Trigonal PbZn3Te4 from first principles

This crystal was derived from PbZn3Se4 (R3m; itself made from BeZn3S4 by substitution) by replacing Se by Te.

Structure relaxed by r2SCAN in the program VASP. Also run on that structure: the hybrid HSE06 (VASP). Relaxed separately: PBEsol (VASP) and the machine-learned potential PET-OMAD-S.

Computing times, on virtual CPUs of a shared Intel Xeon server
Method | k-points | One run
r2SCAN (VASP) | 7×7×7 | 4.2 min on 4 CPUs
PBEsol (VASP) | 7×7×7 | 4.4 min on 1 CPU
r2SCAN+D3(BJ) (VASP) | 7×7×7 | 12 min on 2 CPUs
MGGAC (VASP) | 7×7×7 | 6.6 min on 2 CPUs
HSE06 (VASP) | 4×4×4 | 9.1 min on 16 CPUs
PET-OMAD-S | n/a | under 1 s on 1 CPU
One run is the wall time to compute the 8-atom cell from scratch, at fixed geometry with those k-points, plus any analysis of its bands, orbitals and charges, which differs between methods.

A machine-learned potential finds that this structure, once disturbed, distorts and gains at least 44 meV per atom. Spin-orbit coupling is left out of the properties listed below, though the crystal holds Pb and Te.

The crystal is trigonal, R3m (No. 160, hexagonal axes), with a = 4.364 Å, c = 47.111 Å. Its sites are Zn 3a (0, 0, 0.0092), 3a (0, 0, 0.7504), 3a (0, 0, 0.4913); Te 3a (0, 0, 0.0665), 3a (0, 0, 0.8078), 3a (0, 0, 0.5488), 3a (0, 0, 0.3245); Pb 3a (0, 0, 0.2515). Zn has 4 Te at 2.64 to 2.71 Å.

Property | r2SCAN | HSE06 | PBEsol | PET-OMAD-S
Band gap (eV) | 0.85 | 1.18 | 0.55 | n/a
Formation energy (eV/atom) | −0.463 | n/a | −0.296 | −0.306
Volume per atom (Å³) | 32.38 | n/a | 31.56 | 31.60
Harmonic-mean electron mass (m_e) | 0.500 | n/a | 0.456 | n/a
Harmonic-mean hole mass (m_e) | 0.44 | n/a | 0.41 | n/a

In r2SCAN the gap is indirect; the valence edge is mainly Te p.

At 0 K, PET-OMAD-S finds a vibration that is very soft or unstable.